Computed properties of LaBrI2 (P21/m)

The starting structure is a calculated one from the Open Quantum Materials Database.

We optimised the atoms and lattice with plane-wave r2SCAN in our DFT code, keeping the symmetry. We then ran the hybrid HSE06 (our DFT code) and the hybrid DD-RSH-CAM+SOC (our DFT code) on the result. For comparison we relaxed it with PBEsol (our DFT code).

Computing times, on virtual CPUs of a shared AMD EPYC server
Method | k-points | One run
r2SCAN (our DFT code) | 4×6×3 | 71 s on 1 CPU
PBEsol (our DFT code) | 4×6×3 | 49 s on 1 CPU
r2SCAN+D3(BJ) (our DFT code) | 4×6×3 | 39 s on 1 CPU
SCAN+rVV10 (VASP) | 4×6×3 | not given
HSE06 (our DFT code) | 2×4×2 | 1.7 min on 1 CPU
DD-RSH-CAM+SOC (our DFT code) | 2×3×2 | 6.7 min on 2 CPUs
One run is the wall time to compute the 8-atom cell from scratch, at fixed geometry with those k-points, plus any analysis of its bands, orbitals and charges, which differs between methods. One run of DD-RSH-CAM+SOC (our DFT code) leaves out the run for its permittivity. Semilocal runs correct the energies, forces and stresses of HSE06 (our DFT code) for a coarse k-mesh, and a single run's time leaves them out.

The formation energy's elemental references include the Br2 molecule and the I2 molecule. DD-RSH-CAM is a range-separated dielectric-dependent hybrid on PBE, with full exact exchange at short range and a share 1/ε∞ at long range. Its range is here the published mean, and isn't fitted. By the cell's electronic permittivity in r2SCAN, 1/ε∞ is 20.9%. The HSE06 k-mesh is coarse, which can put its gap about 0.05 eV off.

Band gap (eV): r2SCAN gives 2.69, HSE06 gives 3.44, PBEsol gives 2.31, DD-RSH-CAM+SOC gives 3.78
Formation energy (eV/atom): r2SCAN gives −2.109, PBEsol gives −1.924
Volume per atom (Å³): r2SCAN gives 37.37, PBEsol gives 35.03
Mean static permittivity: r2SCAN gives 10.3, PBEsol gives 10.2
Bulk modulus (GPa): PBEsol gives 27
Harmonic-mean electron mass (m_e): HSE06 gives 1.074, PBEsol gives 2.162
Harmonic-mean hole mass (m_e): r2SCAN gives 0.76, HSE06 gives 0.73, PBEsol gives 0.64

In r2SCAN the gap is direct; the valence edge is mainly I p; the conduction edge is mainly La f and La d. PBEsol in the program GPAW has no result, as it didn't converge within the allowed steps.

At 0 K, r2SCAN finds no imaginary vibration at the zone centre.

data_LaBrI2
_symmetry_space_group_name_H-M 'P21/m'
_symmetry_Int_Tables_number 11
_cell_length_a 8.326
_cell_length_b 4.622
_cell_length_c 8.613
_cell_angle_alpha 90
_cell_angle_beta 115.59
_cell_angle_gamma 90
loop_
_atom_site_label
_atom_site_fract_x
_atom_site_fract_y
_atom_site_fract_z
Br1 0.1786 0.25 0.5788
I1 0.8748 0.25 0.0938
I2 0.4268 0.25 0.2932
La1 0.1612 0.75 0.3331